Relaxed structures: Pb2Sn4S3Se3

One point defect at a time was put into Pb2Sn4S3Se3: S vacancy (site 1 of 3); Pb-on-S antisite (site 3 of 3); Pb vacancy (next to 5 S and 1 Se). The perfect cell has 24 atoms. Its lattice was held, and the atoms relaxed.

Pb2Sn4S3Se3 (Pm), relaxed in r2SCAN:
{"group": "Pm", "cell": {"a": 7.488, "b": 4.198, "c": 10.8, "beta": 90.86}, "sites": [["Pb", "1a", 0.0144, 0, 0.0124], ["Pb", "1b", 0.5012, 0.5, 0.0196], ["S", "1a", 0.6291, 0, 0.1766], ["S", "1b", 0.1824, 0.5, 0.1415], ["S", "1b", 0.85, 0.5, 0.8018], ["Se", "1a", 0.3012, 0, 0.8361], ["Se", "1a", 0.9697, 0, 0.5015], ["Se", "1b", 0.5117, 0.5, 0.4756], ["Sn", "1a", 0.3574, 0, 0.3291], ["Sn", "1a", 0.6964, 0, 0.6712], ["Sn", "1b", 0.1584, 0.5, 0.6857], ["Sn", "1b", 0.8282, 0.5, 0.3488]]}

A neutral S vacancy (site 1 of 3) in Pb2Sn4S3Se3 (Pm), 24-atom cell, relaxed in r2SCAN:
23
Lattice="-7.4881 4.198 0.0566 7.4881 4.198 -0.0566 0.08 -4.198 -10.7992" pbc="T T T"
Se 5.332 0.001 -9.073
Se -2.156 -0.001 -9.016
S 1.145 -2.099 -8.693
S 1.176 2.099 -8.652
Sn -1.125 -2.099 -7.384
Sn -1.091 2.099 -7.364
Sn 2.323 0.024 -7.313
Sn 2.323 4.174 -7.313
Se 0.316 0.009 -5.427
Se 0.316 4.189 -5.427
Se 3.718 2.099 -5.075
Se -3.798 2.099 -5.018
Sn 1.32 2.099 -3.758
Sn -6.165 2.099 -3.67
Sn 4.829 4.23 -3.483
Sn -2.659 4.166 -3.426
S 2.795 4.211 -1.89
S -4.693 4.185 -1.833
S -1.42 6.297 -1.448
Pb -0.302 0.178 -0.257
Pb -0.302 4.02 -0.257
Pb -3.512 2.099 -0.211
Pb 3.671 2.099 -0.201

A neutral S vacancy (site 1 of 3) in Pb2Sn4S3Se3 (Pm), 24-atom cell, relaxed in PBEsol:
23
Lattice="-7.2287 4.1731 -0.0011 7.2287 4.1731 0.0011 -0.0016 -4.1731 -10.208" pbc="T T T"
Se -2.41 -0.015 -8.489
Se 4.819 0.015 -8.488
S 1.178 2.087 -8.504
S 1.174 -2.087 -8.427
Sn 2.338 0.019 -6.85
Sn 2.338 4.154 -6.85
Sn -1.131 -2.087 -6.811
Sn -1.11 2.087 -6.844
Se 0.005 0.008 -5.072
Se -3.639 2.087 -5.063
Se 0.005 4.165 -5.072
Se 3.595 2.087 -4.972
Sn 1.227 6.26 -3.364
Sn 1.21 2.087 -3.316
Sn -2.434 4.121 -3.279
Sn 4.794 4.225 -3.278
S -4.808 4.173 -1.791
S 2.421 4.173 -1.79
S -1.239 6.26 -1.689
Pb -3.458 2.087 -0.189
Pb -0.02 0.039 -0.079
Pb 3.588 2.087 -0.07
Pb -0.02 4.134 -0.079

A neutral Pb-on-S antisite (site 3 of 3) in Pb2Sn4S3Se3 (Pm), 24-atom cell, relaxed in r2SCAN:
24
Lattice="-7.4881 4.198 0.0566 7.4881 4.198 -0.0566 0.08 -4.198 -10.7992" pbc="T T T"
Pb 1.261 -2.099 -8.891
S 1.653 2.099 -8.86
Se -2.442 -0.032 -8.75
Se 5.046 0.032 -8.807
Sn 2.645 0.149 -7.477
Sn -4.843 -0.149 -7.421
Sn 6.253 2.099 -7.287
Sn -1.292 2.099 -7.086
Se -3.459 2.099 -5.345
Se 3.678 2.099 -5.297
Se -0.038 0.012 -5.14
Se -0.038 4.186 -5.14
Sn -2.432 0.027 -3.702
Sn 1.257 2.099 -3.652
Sn -2.432 4.171 -3.702
Sn 1.115 6.297 -3.548
S -1.009 6.297 -1.953
S -1.219 2.099 -1.765
S 2.405 4.206 -1.662
S -5.083 4.19 -1.606
Pb -0.004 0.008 -0.289
Pb -0.004 4.19 -0.289
Pb -3.798 2.099 -0.158
Pb 3.58 2.099 -0.164

A neutral Pb-on-S antisite (site 3 of 3) in Pb2Sn4S3Se3 (Pm), 24-atom cell, relaxed in PBEsol:
24
Lattice="-7.2287 4.1731 -0.0011 7.2287 4.1731 0.0011 -0.0016 -4.1731 -10.208" pbc="T T T"
Pb 1.241 -2.087 -8.437
Se -2.427 -0.016 -8.425
Se 4.802 0.016 -8.424
S 1.264 2.087 -8.357
Sn 2.385 0.104 -6.829
Sn -1.182 2.087 -6.787
Sn 5.984 2.087 -6.803
Sn 2.385 4.069 -6.829
Se -3.579 2.087 -5.067
Se 0 0.012 -5.031
Se 3.599 2.087 -4.984
Se 0 4.161 -5.031
Sn -2.417 0.029 -3.369
Sn -2.417 4.144 -3.369
Sn 1.214 6.26 -3.383
Sn 1.176 2.087 -3.341
S -4.809 4.15 -1.781
S 2.42 4.196 -1.779
S -1.171 6.26 -1.848
S -1.228 2.087 -1.71
Pb 3.628 2.087 -0.183
Pb 0 -0.025 -0.126
Pb -3.656 2.087 -0.058
Pb 0 4.198 -0.126

A neutral Pb vacancy (next to 5 S and 1 Se) in Pb2Sn4S3Se3 (Pm), 24-atom cell, relaxed in r2SCAN:
23
Lattice="-7.4881 4.198 0.0566 7.4881 4.198 -0.0566 0.08 -4.198 -10.7992" pbc="T T T"
Se 5.012 0 -8.903
Se -2.575 0 -8.845
S 1.292 -2.146 -8.71
S 1.292 2.146 -8.71
Sn -5.022 0 -7.423
Sn 2.559 0 -7.379
Sn -1.087 -2.15 -7.341
Sn -1.087 2.15 -7.341
Se 0.017 0 -5.195
Se 3.838 1.999 -5.105
Se -0.158 4.198 -5.121
Se -3.65 2.199 -5.049
Sn -2.35 0 -3.65
Sn 1.364 2.069 -3.655
Sn -6.124 2.129 -3.598
Sn -2.477 4.198 -3.495
S -4.632 4.198 -2.011
S -1.438 2.401 -1.917
S -1.438 5.994 -1.917
S 2.396 4.198 -1.697
Pb 3.781 2.081 -0.282
Pb -0.013 4.198 -0.265
Pb -3.708 2.117 -0.225

A neutral Pb vacancy (next to 5 S and 1 Se) in Pb2Sn4S3Se3 (Pm), 24-atom cell, relaxed in PBEsol:
23
Lattice="-7.2287 4.1731 -0.0011 7.2287 4.1731 0.0011 -0.0016 -4.1731 -10.208" pbc="T T T"
Se 4.859 0 -8.528
Se -2.466 0 -8.393
S 1.228 -2.08 -8.298
S 1.228 2.08 -8.298
Sn -1.103 -2.118 -6.866
Sn 2.44 0 -6.905
Sn -1.103 2.118 -6.866
Sn 2.306 4.173 -6.917
Se -0.022 0 -5.026
Se -3.597 2.084 -4.972
Se 3.632 2.09 -4.971
Se -0.042 4.173 -4.99
Sn -2.382 0 -3.364
Sn -5.979 2.118 -3.367
Sn 1.249 2.056 -3.366
Sn -2.443 4.173 -3.363
S -4.623 4.173 -1.912
S -1.37 2.34 -1.829
S -1.37 6.006 -1.829
S 2.356 4.173 -1.688
Pb -3.638 2.085 -0.091
Pb 3.591 2.088 -0.09
Pb -0.022 4.173 -0.111
